Relaxed structures: KLiTe

Hydrostatic pressure was applied to KLiTe. The atoms and the lattice relaxed at each pressure.

KLiTe (P4/nmm), relaxed in PBEsol (Quantum ESPRESSO):
{"group": "P4/nmm", "origin": 2, "cell": {"a": 4.767, "c": 7.63}, "sites": [["K", "2c", 0.25, 0.25, 0.3351], ["Li", "2a", 0.25, 0.75, 0], ["Te", "2c", 0.25, 0.25, 0.8005]]}

KLiTe (P4/nmm), relaxed in vdW-DF-C09 (SIESTA):
{"group": "P4/nmm", "origin": 2, "cell": {"a": 4.794, "c": 7.631}, "sites": [["K", "2c", 0.25, 0.25, 0.3346], ["Li", "2a", 0.25, 0.75, 0], ["Te", "2c", 0.25, 0.25, 0.7966]]}

KLiTe (P4/nmm), at 1 GPa, relaxed in PBEsol (Quantum ESPRESSO):
{"group": "P4/nmm", "origin": 2, "cell": {"a": 4.706, "c": 7.509}, "sites": [["K", "2c", 0.25, 0.25, 0.3359], ["Li", "2a", 0.25, 0.75, 0], ["Te", "2c", 0.25, 0.25, 0.7991]]}

KLiTe (P4/nmm), at 1 GPa, relaxed in vdW-DF-C09 (SIESTA):
{"group": "P4/nmm", "origin": 2, "cell": {"a": 4.731, "c": 7.514}, "sites": [["K", "2c", 0.25, 0.25, 0.335], ["Li", "2a", 0.25, 0.75, 0], ["Te", "2c", 0.25, 0.25, 0.7954]]}

KLiTe (P4/nmm), at 2 GPa, relaxed in PBEsol (Quantum ESPRESSO):
{"group": "P4/nmm", "origin": 2, "cell": {"a": 4.653, "c": 7.408}, "sites": [["K", "2c", 0.25, 0.25, 0.3362], ["Li", "2a", 0.25, 0.75, 0], ["Te", "2c", 0.25, 0.25, 0.798]]}

KLiTe (P4/nmm), at 2 GPa, relaxed in vdW-DF-C09 (SIESTA):
{"group": "P4/nmm", "origin": 2, "cell": {"a": 4.679, "c": 7.409}, "sites": [["K", "2c", 0.25, 0.25, 0.3352], ["Li", "2a", 0.25, 0.75, 0], ["Te", "2c", 0.25, 0.25, 0.7948]]}

KLiTe (P4/nmm), at 4 GPa, relaxed in PBEsol (Quantum ESPRESSO):
{"group": "P4/nmm", "origin": 2, "cell": {"a": 4.567, "c": 7.251}, "sites": [["K", "2c", 0.25, 0.25, 0.3369], ["Li", "2a", 0.25, 0.75, 0], ["Te", "2c", 0.25, 0.25, 0.7966]]}

KLiTe (P4/nmm), at 4 GPa, relaxed in vdW-DF-C09 (SIESTA):
{"group": "P4/nmm", "origin": 2, "cell": {"a": 4.595, "c": 7.248}, "sites": [["K", "2c", 0.25, 0.25, 0.3352], ["Li", "2a", 0.25, 0.75, 0], ["Te", "2c", 0.25, 0.25, 0.7939]]}
